Relaxed structures: CaMg2Sb2

Films of CaMg2Sb2 with (0001) faces were cut to different thicknesses. Each has the bulk's composition, and bare surfaces. The in-plane lattice was held at the bulk's, and all atoms relaxed.

The (0001) surface of CaMg2Sb2 (P-3m1), 7.6 Å film, relaxed in PBE (VASP):
5
Lattice="4.6889 0 0 -2.3445 4.0607 0 0 0 18.5995" pbc="T T F"
Mg 0 2.707 6.754
Sb 2.344 1.354 7.348
Ca 0 0 9.3
Sb 0 2.707 11.252
Mg 2.344 1.354 11.845

The (0001) surface of CaMg2Sb2 (P-3m1), 15.2 Å film, relaxed in PBE (VASP):
10
Lattice="4.6889 0 0 -2.3445 4.0607 0 0 0 26.182" pbc="T T F"
Mg 0 2.707 6.746
Sb 2.344 1.354 7.344
Ca 0 0 9.309
Sb 0 2.707 11.149
Mg 2.344 1.354 12.097
Mg 0 2.707 14.085
Sb 2.344 1.354 15.033
Ca 0 0 16.873
Sb 0 2.707 18.838
Mg 2.344 1.354 19.436

The (0001) surface of CaMg2Sb2 (P-3m1), 22.7 Å film, relaxed in PBE (VASP):
15
Lattice="4.6889 0 0 -2.3445 4.0607 0 0 0 33.7646" pbc="T T F"
Mg 0 2.707 6.75
Sb 2.344 1.354 7.346
Ca 0 0 9.312
Sb 0 2.707 11.151
Mg 2.344 1.354 12.1
Mg 0 2.707 14.085
Sb 2.344 1.354 15.034
Ca 0 0 16.882
Sb 0 2.707 18.731
Mg 2.344 1.354 19.679
Mg 0 2.707 21.665
Sb 2.344 1.354 22.614
Ca 0 0 24.453
Sb 0 2.707 26.418
Mg 2.344 1.354 27.015
